Relaxed structures: CsAlBr4

Films of CsAlBr4 were cut with (001) or (100) faces. Each has the bulk's composition, and bare surfaces. The in-plane lattice was held at the bulk's, and all atoms relaxed.

The (100) surface of CsAlBr4 (Pnma), 12.6 Å film, relaxed in PBE (GPAW):
24
Lattice="7.694 0 0 0 10.31 0 0 0 24.5896" pbc="T T F"
Br 1.923 9.779 6.375
Br 0.042 6.52 7.136
Br 3.805 6.52 7.136
Cs 1.923 3.155 7.449
Al 1.923 7.824 7.63
Br 5.77 2.193 7.665
Br 1.923 8.308 9.916
Al 5.77 2.488 9.98
Cs 5.77 7.145 10.379
Br 3.882 3.726 10.598
Br 7.659 3.726 10.598
Br 5.77 0.476 11.117
Br 1.923 5.631 13.473
Br 0.035 8.881 13.991
Br 3.812 8.881 13.991
Cs 1.923 1.99 14.211
Al 1.923 7.643 14.61
Br 5.77 3.153 14.674
Br 1.923 7.348 16.924
Al 5.77 2.669 16.96
Cs 5.77 8.31 17.14
Br 3.889 1.365 17.453
Br 7.652 1.365 17.453
Br 5.77 4.624 18.215
